Relaxed structures: KBe2BO3F2

One point defect at a time was put into KBe2BO3F2: Be vacancy; K vacancy; O interstitial. The perfect cell has 36 atoms. Its lattice was held, and the atoms relaxed.

KBe2BO3F2 (R32), relaxed in r2SCAN:
{"group": "R32", "cell": {"a": 4.425, "c": 18.535}, "sites": [["B", "3b", 0, 0, 0.5], ["Be", "6c", 0, 0, 0.1976], ["F", "6c", 0, 0, 0.2797], ["K", "3a", 0, 0, 0], ["O", "9e", 0, 0.6906, 0.5]]}

KBe2BO3F2 (R32), relaxed in PBE:
{"group": "R32", "cell": {"a": 4.457, "c": 19.555}, "sites": [["B", "3b", 0, 0, 0.5], ["Be", "6c", 0, 0, 0.1963], ["F", "6c", 0, 0, 0.2752], ["K", "3a", 0, 0, 0], ["O", "9e", 0, 0.6908, 0.5]]}

A neutral Be vacancy in KBe2BO3F2 (R32), 36-atom cell, spin-polarized, relaxed in r2SCAN:
{"group": "R3", "cell": {"a": 8.851, "c": 18.535}, "sites": [["B", "3a", 0, 0, 0.5102], ["B", "9b", 0.001, 0.5031, 0.4974], ["Be", "3a", 0, 0, 0.8011], ["Be", "9b", 0.1675, 0.8304, 0.5362], ["Be", "9b", 0.1694, 0.8249, 0.1358], ["F", "3a", 0, 0, 0.2643], ["F", "3a", 0, 0, 0.7199], ["F", "9b", 0.1735, 0.8241, 0.6178], ["F", "9b", 0.1766, 0.8023, 0.0549], ["K", "3a", 0, 0, 0.0175], ["K", "9b", 0.0097, 0.5003, 0.9907], ["O", "9b", 0.0116, 0.6767, 0.8374], ["O", "9b", 0.0124, 0.1765, 0.8352], ["O", "9b", 0.1552, 0.0006, 0.5102], ["O", "9b", 0.1565, 0.4743, 0.8148]]}

A neutral K vacancy in KBe2BO3F2 (R32), 36-atom cell, spin-polarized, relaxed in r2SCAN:
{"group": "R32", "cell": {"a": 8.851, "c": 18.535}, "sites": [["B", "3b", 0, 0, 0.5], ["B", "9e", 0, 0.498, 0.5], ["Be", "6c", 0, 0, 0.1957], ["Be", "18f", 0.0018, 0.5027, 0.8015], ["F", "6c", 0, 0, 0.2775], ["F", "18f", 0.0228, 0.5108, 0.2787], ["K", "9d", 0, 0.5003, 0], ["O", "9e", 0, 0.1545, 0.5], ["O", "9e", 0, 0.6531, 0.5], ["O", "18f", 0.0104, 0.1786, 0.8344]]}

A neutral K vacancy in KBe2BO3F2 (R32), 36-atom cell, spin-polarized, relaxed in PBE:
{"group": "R32", "cell": {"a": 8.914, "c": 19.555}, "sites": [["B", "3b", 0, 0, 0.5], ["B", "9e", 0, 0.4981, 0.5], ["Be", "6c", 0, 0, 0.193], ["Be", "18f", 0.0003, 0.5019, 0.1981], ["F", "6c", 0, 0, 0.2713], ["F", "18f", 0.0249, 0.5141, 0.2749], ["K", "9d", 0, 0.4988, 0], ["O", "9e", 0, 0.1544, 0.5], ["O", "9e", 0, 0.6531, 0.5], ["O", "18f", 0.0106, 0.1787, 0.8361]]}

A neutral O interstitial in KBe2BO3F2 (R32), 36-atom cell, relaxed in r2SCAN:
37
Lattice="0 -5.1099 -6.1784 -4.4253 2.555 -6.1784 4.4253 2.555 -6.1784" pbc="T T T"
O 0.704 1.379 -15.355
B 0.009 2.559 -15.269
Be 0.033 -0.021 -14.931
F -0.212 -0.088 -13.455
K -4.305 -2.465 -12.436
K -2.201 1.299 -12.321
K 0.072 -2.481 -12.212
F -2.18 -1.182 -11.265
F 2.188 -0.811 -11.315
F 0.081 2.333 -11.34
Be -2.196 -1.253 -9.754
Be 2.172 -1.067 -9.843
Be 0.004 2.49 -9.833
O 2.91 -2.53 -9.452
O 0.678 -1.186 -9.254
O -1.521 2.593 -9.251
O 0.835 3.835 -9.344
B 2.207 3.828 -9.273
O -1.528 -2.657 -9.239
O 2.874 2.636 -9.217
O -1.374 -0.019 -9.08
B -0.009 -0.004 -9.146
O -3.744 1.191 -9.059
O 0.677 1.177 -9.114
O 3.065 0 -9.036
Be 0.026 -2.585 -8.686
Be -2.183 1.309 -8.554
Be 2.201 1.306 -8.562
F 0.039 -2.538 -7.17
F 2.207 1.369 -7.054
F -2.12 1.379 -7.035
K -2.151 -1.15 -6.308
F 0.024 -0.139 -5.093
O 2.667 1.855 -4.572
Be -0.026 -0.049 -3.574
B 2.155 1.139 -3.426
O 0.819 1.232 -3.074

A neutral O interstitial in KBe2BO3F2 (R32), 36-atom cell, relaxed in PBE:
37
Lattice="0 -5.1462 -6.5183 -4.4568 2.5731 -6.5183 4.4568 2.5731 -6.5183" pbc="T T T"
O 0.708 1.395 -16.187
B 0.008 2.582 -16.107
Be 0.025 -0.02 -15.784
F -0.263 -0.104 -14.298
K -4.317 -2.501 -13.097
K -2.209 1.283 -12.992
K 0.078 -2.477 -12.902
F 0.113 2.305 -11.865
F -2.198 -1.187 -11.789
F 2.141 -0.771 -11.843
Be 2.171 -1.052 -10.359
Be -2.211 -1.256 -10.256
Be 0.01 2.499 -10.346
O 2.932 -2.536 -10.018
O 0.842 3.865 -9.855
O -1.538 2.618 -9.787
B 2.222 3.859 -9.777
O -1.54 -2.672 -9.741
O 0.684 -1.187 -9.723
O 2.895 2.66 -9.721
O -1.385 -0.013 -9.575
B -0.01 0.002 -9.622
O -3.774 1.204 -9.557
O 0.677 1.192 -9.579
O 3.085 0.007 -9.536
Be 0.032 -2.617 -9.197
Be -2.2 1.332 -9.058
Be 2.221 1.325 -9.039
F 0.057 -2.623 -7.658
F -2.13 1.408 -7.519
F 2.245 1.398 -7.51
K -2.144 -1.155 -6.628
F 0.002 -0.203 -5.3
O 2.717 1.867 -4.803
Be -0.031 -0.057 -3.765
B 2.174 1.152 -3.651
O 0.824 1.251 -3.319
